Crystal record: Fe3CoNi3 (Cm)

The starting structure is that of Fe (Fm-3m), with 3/7 of the Fe replaced by Ni and 1/7 of the Fe replaced by Co in one ordered arrangement.

How was it computed?
The geometry is from PBEsol (VASP, 500 eV cutoff) under symmetry constraints. Single-point runs followed with r2SCAN (VASP). Values from the machine-learned potential PET-OMat-S follow a separate relaxation.

Computing times, on virtual CPUs of a shared server
Method | k-points | One run
PBEsol (VASP) | 11×11×6 | 2.3 min on 12 CPUs
r2SCAN (VASP) | 11×11×6 | 7.3 min on 16 CPUs
PET-OMat-S | n/a | under 1 s on 1 CPU
One run is the wall time to compute the 7-atom cell from scratch, at fixed geometry with those k-points, plus any analysis of its bands, orbitals and charges, which differs between methods.

Bulk Fe3CoNi3 was computed with parallel spins. At its relaxed geometry under PBEsol, one antiparallel start ends about 65 meV per magnetic atom higher, and no other order was tried.

What does the calculation predict?
Method | Formation energy (eV/atom) | Spin moment per atom (μB) | Volume per atom (Å³) | Bulk modulus (GPa)
PBEsol | 0.008 | 1.57 | 10.74 | n/a
PET-OMat-S | −0.006 | n/a | 11.18 | 156
r2SCAN | n/a | 1.73 | n/a | n/a

It has no band gap in PBEsol, and the states at the Fermi level are mainly Fe d and Ni d.

What is known of its stability?
At 0 K, PET-OMat-S finds no imaginary vibration in a supercell of 56 atoms.

Where are the atoms?
The crystal is monoclinic (Cm). Its primitive cell in JSON:
{"lattice_angstrom": [[3.9373, -1.7427, 0.0188], [3.9373, 1.7427, 0.0188], [-0.761, 0.0, 5.4762]], "species": ["Fe", "Fe", "Fe", "Co", "Ni", "Ni", "Ni"], "fractional": [[0.4294, 0.4294, 0.2777], [0.8557, 0.8557, 0.5796], [0.1428, 0.1428, 0.4273], [0.0025, 0.0025, 0.0025], [0.2832, 0.2832, 0.8574], [0.7166, 0.7166, 0.1401], [0.5697, 0.5697, 0.7155]]}